Relaxed structures: InAlO3

In InAlO3, a fraction x of the Al atoms was replaced by Ga. Every composition used one cell of 10 atoms with 2 of these sites, and the atoms and the lattice relaxed.

In2AlGaO6 (R3), relaxed in PBE (VASP):
{"group": "R3", "cell": {"a": 5.29, "c": 13.94}, "sites": [["Al", "3a", 0, 0, 0.1005], ["Ga", "3a", 0, 0, 0.8916], ["In", "3a", 0, 0, 0.3915], ["In", "3a", 0, 0, 0.6071], ["O", "9b", 0.0041, 0.3468, 0.8331], ["O", "9b", 0.062, 0.6721, 0.67]]}

In2AlGaO6 (R3), relaxed in r2SCAN (GPAW):
{"group": "R3", "cell": {"a": 5.231, "c": 13.78}, "sites": [["Al", "3a", 0, 0, 0.101], ["Ga", "3a", 0, 0, 0.8932], ["In", "3a", 0, 0, 0.3914], ["In", "3a", 0, 0, 0.6067], ["O", "9b", 0.0023, 0.3462, 0.8331], ["O", "9b", 0.061, 0.6718, 0.6695]]}

InGaO3 (R32), relaxed in PBE (VASP):
{"group": "R32", "cell": {"a": 5.345, "c": 14.124}, "sites": [["Ga", "6c", 0, 0, 0.1052], ["In", "6c", 0, 0, 0.3922], ["O", "9d", 0, 0.7215, 0], ["O", "9e", 0, 0.3231, 0.5]]}
